Relaxed structures: MgCdZn2Si2O8

Biaxial strain was applied to MgCdZn2Si2O8 in the (010) plane. Positive strain is tensile. Indices refer to the conventional cell of the ordered crystal (C2). The atoms and the rest of the lattice relaxed, so that the only stress is the imposed one.

MgCdZn2Si2O8 (C2), relaxed in r2SCAN (VASP):
{"group": "C2", "cell": {"a": 9.651, "b": 7.012, "c": 6.587, "beta": 131.13}, "sites": [["Cd", "2b", 0, 0.6632, 0.5], ["Mg", "2a", 0, 0.8446, 0], ["O", "4c", 0.0627, 0.0041, 0.8184], ["O", "4c", 0.0634, 0.4831, 0.816], ["O", "4c", 0.2375, 0.7001, 0.2583], ["O", "4c", 0.2447, 0.3126, 0.2767], ["Si", "4c", 0.2462, 0.5014, 0.1341], ["Zn", "4c", 0.0809, 0.2447, 0.3407]]}

MgCdZn2Si2O8 (C2), -0.5% biaxial strain in the (010) plane, relaxed in r2SCAN (VASP):
{"group": "C2", "cell": {"a": 9.602, "b": 7.084, "c": 6.549, "beta": 131.13}, "sites": [["Cd", "2b", 0, 0.6648, 0.5], ["Mg", "2a", 0, 0.8469, 0], ["O", "4c", 0.0619, 0.0057, 0.8176], ["O", "4c", 0.0639, 0.4802, 0.8123], ["O", "4c", 0.2345, 0.6981, 0.2549], ["O", "4c", 0.2447, 0.3144, 0.2771], ["Si", "4c", 0.2454, 0.5011, 0.1328], ["Zn", "4c", 0.081, 0.2447, 0.3424]]}

MgCdZn2Si2O8 (C2), -0.5% biaxial strain in the (010) plane, relaxed in PBEsol (VASP):
{"group": "C2", "cell": {"a": 9.621, "b": 7.08, "c": 6.547, "beta": 131.2}, "sites": [["Cd", "2b", 0, 0.6648, 0.5], ["Mg", "2a", 0, 0.8455, 0], ["O", "4c", 0.0612, 0.0057, 0.8174], ["O", "4c", 0.0616, 0.4816, 0.8113], ["O", "4c", 0.2362, 0.6995, 0.257], ["O", "4c", 0.2449, 0.3122, 0.2772], ["Si", "4c", 0.246, 0.5011, 0.1337], ["Zn", "4c", 0.0802, 0.2447, 0.3413]]}

MgCdZn2Si2O8 (C2), -1% biaxial strain in the (010) plane, relaxed in r2SCAN (VASP):
{"group": "C2", "cell": {"a": 9.553, "b": 7.145, "c": 6.516, "beta": 131.13}, "sites": [["Cd", "2b", 0, 0.6653, 0.5], ["Mg", "2a", 0, 0.8483, 0], ["O", "4c", 0.0611, 0.007, 0.8173], ["O", "4c", 0.0641, 0.4781, 0.8097], ["O", "4c", 0.2326, 0.6966, 0.2525], ["O", "4c", 0.245, 0.3158, 0.2776], ["Si", "4c", 0.245, 0.501, 0.1321], ["Zn", "4c", 0.0808, 0.2447, 0.3433]]}

MgCdZn2Si2O8 (C2), -1% biaxial strain in the (010) plane, relaxed in PBEsol (VASP):
{"group": "C2", "cell": {"a": 9.573, "b": 7.144, "c": 6.514, "beta": 131.2}, "sites": [["Cd", "2b", 0, 0.6648, 0.5], ["Mg", "2a", 0, 0.8469, 0], ["O", "4c", 0.0605, 0.0072, 0.8174], ["O", "4c", 0.0617, 0.4795, 0.8089], ["O", "4c", 0.2344, 0.698, 0.2549], ["O", "4c", 0.2456, 0.3138, 0.2783], ["Si", "4c", 0.2456, 0.5011, 0.1332], ["Zn", "4c", 0.08, 0.2445, 0.3417]]}

MgCdZn2Si2O8 (C2), -1.5% biaxial strain in the (010) plane, relaxed in r2SCAN (VASP):
{"group": "C2", "cell": {"a": 9.505, "b": 7.206, "c": 6.484, "beta": 131.13}, "sites": [["Cd", "2b", 0, 0.6652, 0.5], ["Mg", "2a", 0, 0.8491, 0], ["O", "4c", 0.0604, 0.0083, 0.8174], ["O", "4c", 0.0641, 0.4764, 0.8077], ["O", "4c", 0.2311, 0.6953, 0.2508], ["O", "4c", 0.2457, 0.3173, 0.2787], ["Si", "4c", 0.2448, 0.501, 0.1318], ["Zn", "4c", 0.0805, 0.2447, 0.3433]]}

MgCdZn2Si2O8 (C2), -1.5% biaxial strain in the (010) plane, relaxed in PBEsol (VASP):
{"group": "C2", "cell": {"a": 9.525, "b": 7.207, "c": 6.481, "beta": 131.2}, "sites": [["Cd", "2b", 0, 0.6645, 0.5], ["Mg", "2a", 0, 0.8479, 0], ["O", "4c", 0.06, 0.0086, 0.8176], ["O", "4c", 0.0618, 0.4775, 0.8069], ["O", "4c", 0.2328, 0.6967, 0.2531], ["O", "4c", 0.2465, 0.3155, 0.2797], ["Si", "4c", 0.2454, 0.5011, 0.133], ["Zn", "4c", 0.0797, 0.2444, 0.3418]]}

MgCdZn2Si2O8 (C2), -1.5% biaxial strain in the (010) plane, other dimensions held, relaxed in r2SCAN (VASP):
{"group": "C2", "cell": {"a": 9.505, "b": 7.018, "c": 6.484, "beta": 131.13}, "sites": [["Cd", "2b", 0, 0.6713, 0.5], ["Mg", "2a", 0, 0.8462, 0], ["O", "4c", 0.0598, 0.0016, 0.813], ["O", "4c", 0.0614, 0.4837, 0.8086], ["O", "4c", 0.2362, 0.6997, 0.2554], ["O", "4c", 0.2384, 0.3109, 0.2686], ["Si", "4c", 0.2439, 0.5006, 0.1312], ["Zn", "4c", 0.0781, 0.2447, 0.3423]]}

MgCdZn2Si2O8 (C2), -1.5% biaxial strain in the (010) plane, other dimensions held, relaxed in PBEsol (VASP):
{"group": "C2", "cell": {"a": 9.525, "b": 7.013, "c": 6.481, "beta": 131.2}, "sites": [["Cd", "2b", 0, 0.6695, 0.5], ["Mg", "2a", 0, 0.8418, 0], ["O", "4c", 0.0578, 0.4873, 0.81], ["O", "4c", 0.0592, 0.0009, 0.814], ["O", "4c", 0.2393, 0.3085, 0.269], ["O", "4c", 0.2407, 0.7021, 0.2601], ["Si", "4c", 0.2455, 0.5009, 0.1336], ["Zn", "4c", 0.0759, 0.2447, 0.3378]]}
